Relaxed structures: Ir4As4TeSe3

In Ir4As4TeSe3, every As atom was replaced by P, Sb or Bi. Each began in the structure of Ir4As4TeSe3, and the atoms and the lattice relaxed within its symmetry.

Ir4As4TeSe3 (R3), relaxed in mBEEF (VASP):
{"group": "R3", "cell": {"a": 8.484, "c": 10.255}, "sites": [["As", "3a", 0, 0, 0.626], ["As", "9b", 0.0862, 0.6749, 0.7927], ["Ir", "3a", 0, 0, 0.0043], ["Ir", "9b", 0.1659, 0.8255, 0.3315], ["Se", "9b", 0.0104, 0.2552, 0.8727], ["Te", "3a", 0, 0, 0.3789]]}

Ir4As4TeSe3 (R3), relaxed in HISS (our DFT code):
{"group": "R3", "cell": {"a": 8.502, "c": 10.282}, "sites": [["As", "3a", 0, 0, 0.6248], ["As", "9b", 0.0875, 0.6774, 0.7932], ["Ir", "3a", 0, 0, 0.0044], ["Ir", "9b", 0.1656, 0.825, 0.3313], ["Se", "9b", 0.0122, 0.2562, 0.8721], ["Te", "3a", 0, 0, 0.3807]]}

Ir4As4TeSe3 (R3), relaxed in optB88-vdW (CP2K):
{"group": "R3", "cell": {"a": 8.71, "c": 10.505}, "sites": [["As", "3a", 0, 0, 0.6267], ["As", "9b", 0.0858, 0.6744, 0.7923], ["Ir", "3a", 0, 0, 0.0056], ["Ir", "9b", 0.1653, 0.8232, 0.3309], ["Se", "9b", 0.0092, 0.2544, 0.873], ["Te", "3a", 0, 0, 0.3791]]}

Ir4P4TeSe3 (R3), relaxed in PBEsol (our DFT code):
{"group": "R3", "cell": {"a": 8.327, "c": 10.04}, "sites": [["Ir", "3a", 0, 0, 0.0145], ["Ir", "9b", 0.1586, 0.8112, 0.328], ["P", "3a", 0, 0, 0.6225], ["P", "9b", 0.0888, 0.6802, 0.7939], ["Se", "9b", 0.0114, 0.2557, 0.8726], ["Te", "3a", 0, 0, 0.3792]]}

Ir4P4TeSe3 (R3), relaxed in r2SCAN (our DFT code):
{"group": "R3", "cell": {"a": 8.371, "c": 10.124}, "sites": [["Ir", "3a", 0, 0, 0.0148], ["Ir", "9b", 0.1575, 0.8107, 0.3281], ["P", "3a", 0, 0, 0.6214], ["P", "9b", 0.0895, 0.6815, 0.7943], ["Se", "9b", 0.0125, 0.2563, 0.872], ["Te", "3a", 0, 0, 0.3805]]}

Ir4P4TeSe3 (R3), relaxed in mBEEF (VASP):
{"group": "R3", "cell": {"a": 8.284, "c": 10.021}, "sites": [["Ir", "3a", 0, 0, 0.0129], ["Ir", "9b", 0.1596, 0.8136, 0.3287], ["P", "3a", 0, 0, 0.6214], ["P", "9b", 0.0894, 0.6813, 0.7946], ["Se", "9b", 0.0135, 0.2568, 0.8719], ["Te", "3a", 0, 0, 0.3801]]}

Ir4Sb4TeSe3 (R3), relaxed in PBEsol (our DFT code):
{"group": "R3", "cell": {"a": 8.872, "c": 10.714}, "sites": [["Ir", "3a", 0, 0, 0.9946], ["Ir", "9b", 0.1615, 0.3339, 0.3345], ["Sb", "3a", 0, 0, 0.6324], ["Sb", "9b", 0.0832, 0.6683, 0.7906], ["Se", "9b", 0.0051, 0.253, 0.874], ["Te", "3a", 0, 0, 0.3758]]}

Ir4Sb4TeSe3 (R3), relaxed in r2SCAN (our DFT code):
{"group": "R3", "cell": {"a": 8.926, "c": 10.818}, "sites": [["Ir", "3a", 0, 0, 0.9969], ["Ir", "9b", 0.1644, 0.3342, 0.3339], ["Sb", "3a", 0, 0, 0.6306], ["Sb", "9b", 0.0842, 0.67, 0.7912], ["Se", "9b", 0.0057, 0.2535, 0.8736], ["Te", "3a", 0, 0, 0.3764]]}

Ir4Sb4TeSe3 (R3), relaxed in mBEEF (VASP):
{"group": "R3", "cell": {"a": 8.823, "c": 10.689}, "sites": [["Ir", "3a", 0, 0, 0.995], ["Ir", "9b", 0.1617, 0.3334, 0.3346], ["Sb", "3a", 0, 0, 0.6318], ["Sb", "9b", 0.0831, 0.668, 0.7909], ["Se", "9b", 0.0056, 0.2533, 0.8736], ["Te", "3a", 0, 0, 0.3758]]}

Ir4Bi4TeSe3 (R3), relaxed in PBEsol (our DFT code):
{"group": "R3", "cell": {"a": 9.036, "c": 10.905}, "sites": [["Bi", "3a", 0, 0, 0.6375], ["Bi", "9b", 0.0049, 0.7514, 0.1222], ["Ir", "3a", 0, 0, 0.9851], ["Ir", "9b", 0.0048, 0.4871, 0.0041], ["Se", "9b", 0.0045, 0.2525, 0.8741], ["Te", "3a", 0, 0, 0.376]]}

Ir4Bi4TeSe3 (R3), relaxed in r2SCAN (our DFT code):
{"group": "R3", "cell": {"a": 9.093, "c": 11.013}, "sites": [["Bi", "3a", 0, 0, 0.636], ["Bi", "9b", 0.0039, 0.7511, 0.1226], ["Ir", "3a", 0, 0, 0.9877], ["Ir", "9b", 0.0045, 0.4897, 0.0035], ["Se", "9b", 0.005, 0.2529, 0.8738], ["Te", "3a", 0, 0, 0.3766]]}

Ir4Bi4TeSe3 (R3), relaxed in mBEEF (VASP):
{"group": "R3", "cell": {"a": 8.991, "c": 10.892}, "sites": [["Bi", "3a", 0, 0, 0.6361], ["Bi", "9b", 0.0051, 0.7517, 0.1225], ["Ir", "3a", 0, 0, 0.9863], ["Ir", "9b", 0.0052, 0.4884, 0.0041], ["Se", "9b", 0.0047, 0.2526, 0.8739], ["Te", "3a", 0, 0, 0.376]]}

Ir4Bi4TeSe3 (R3), relaxed in HISS (our DFT code):
{"group": "R3", "cell": {"a": 9.006, "c": 10.911}, "sites": [["Bi", "3a", 0, 0, 0.6349], ["Bi", "9b", 0.003, 0.7505, 0.123], ["Ir", "3a", 0, 0, 0.9877], ["Ir", "9b", 0.0042, 0.4894, 0.0036], ["Se", "9b", 0.0071, 0.2538, 0.8733], ["Te", "3a", 0, 0, 0.3776]]}

Ir4Bi4TeSe3 (R3), relaxed in optB88-vdW (CP2K):
{"group": "R3", "cell": {"a": 9.261, "c": 11.188}, "sites": [["Bi", "3a", 0, 0, 0.6365], ["Bi", "9b", 0.0038, 0.7508, 0.1224], ["Ir", "3a", 0, 0, 0.9862], ["Ir", "9b", 0.0037, 0.488, 0.0037], ["Se", "9b", 0.0045, 0.2525, 0.874], ["Te", "3a", 0, 0, 0.3768]]}

Ir4P4TeSe3 (R3), held on the lattice of Ir4As4TeSe3, relaxed in HSE06 (our DFT code):
{"group": "R3", "cell": {"a": 8.528, "c": 10.304}, "sites": [["Ir", "3a", 0, 0, 0.0142], ["Ir", "9b", 0.1577, 0.8116, 0.3284], ["P", "3a", 0, 0, 0.6209], ["P", "9b", 0.0899, 0.6824, 0.7946], ["Se", "9b", 0.0142, 0.2571, 0.8715], ["Te", "3a", 0, 0, 0.3813]]}

Ir4P4TeSe3 (R3), held on the lattice of Ir4As4TeSe3, relaxed in PBEsol (our DFT code):
{"group": "R3", "cell": {"a": 8.531, "c": 10.28}, "sites": [["Ir", "3a", 0, 0, 0.0155], ["Ir", "9b", 0.1572, 0.8099, 0.328], ["P", "3a", 0, 0, 0.6221], ["P", "9b", 0.0888, 0.6803, 0.794], ["Se", "9b", 0.0119, 0.2559, 0.8723], ["Te", "3a", 0, 0, 0.3795]]}

Ir4P4TeSe3 (R3), held on the lattice of Ir4As4TeSe3, relaxed in r2SCAN (our DFT code):
{"group": "R3", "cell": {"a": 8.574, "c": 10.365}, "sites": [["Ir", "3a", 0, 0, 0.0159], ["Ir", "9b", 0.1558, 0.8092, 0.328], ["P", "3a", 0, 0, 0.6208], ["P", "9b", 0.0897, 0.6819, 0.7945], ["Se", "9b", 0.0132, 0.2566, 0.8717], ["Te", "3a", 0, 0, 0.3809]]}

Ir4P4TeSe3 (R3), held on the lattice of Ir4As4TeSe3, relaxed in mBEEF (VASP):
{"group": "R3", "cell": {"a": 8.484, "c": 10.255}, "sites": [["Ir", "3a", 0, 0, 0.0139], ["Ir", "9b", 0.1579, 0.8125, 0.3287], ["P", "3a", 0, 0, 0.6209], ["P", "9b", 0.0897, 0.6819, 0.7947], ["Se", "9b", 0.0143, 0.2572, 0.8715], ["Te", "3a", 0, 0, 0.3806]]}
